Orthorhombic ZrScCu4Ag6 from first principles

ZrScCu4Ag6 was modelled from ScCu5 (F-43m) by replacing 60% of the Cu by Ag in an ordered pattern, then making a 1 + 1 superlattice of Sc and Zr (010) planes (on the ordered crystal's own axes).

Method
The geometry is from r2SCAN (VASP, 500 eV cutoff) under symmetry constraints. Values from PBEsol (VASP) and the machine-learned potential MACE-MPA-0 follow a separate relaxation.

Computing times, on virtual CPUs of a shared Intel Xeon server
Method | k-points | One run
r2SCAN (VASP) | 7×6×5 | not given
r2SCAN (GPAW) | 7×6×5 | 8.8 min on 8 CPUs
PBEsol (VASP) | 7×6×5 | not given
MS-PBEl (VASP) | 7×6×5 | not given
MACE-MPA-0 | n/a | under 1 s on 1 CPU
One run is the wall time to compute the 12-atom cell from scratch, at fixed geometry with those k-points, plus any analysis of its bands, orbitals and charges, which differs between methods.

The density of states is a broadened average over interpolated bands, and can be 20% or more from the value at the Fermi level itself.

Structure
The crystal is orthorhombic (Pmm2). Its primitive cell in POSCAR format:
ZrScCu4Ag6
1.0
0 5.0455 0
0 0 5.3619
7.1811 0 0
Zr Sc Ag Cu
1 1 6 4
Direct
0 0 0.0046
0.5 0.5 0.5038
0.5 0 0.7463
0 0.5 0.2423
0.5 0.2509 0.1254
0 0.7506 0.6244
0 0.2494 0.6244
0.5 0.7491 0.1254
0.2476 0 0.3743
0.7515 0.5 0.8774
0.7524 0 0.3743
0.2485 0.5 0.8774

Stability
At 0 K, MACE-MPA-0 finds no imaginary vibration in a supercell of 48 atoms.

Properties
Formation energy (eV/atom): r2SCAN gives −0.039, PBEsol gives −0.072, MACE-MPA-0 gives −0.054
Volume per atom (Å³): r2SCAN gives 16.19, PBEsol gives 15.77, MACE-MPA-0 gives 16.65
Bulk modulus (GPa): MACE-MPA-0 gives 105
Density of states within 0.4 eV of E_F (states/eV per atom): r2SCAN gives 0.48, PBEsol gives 0.50

It has no band gap in r2SCAN.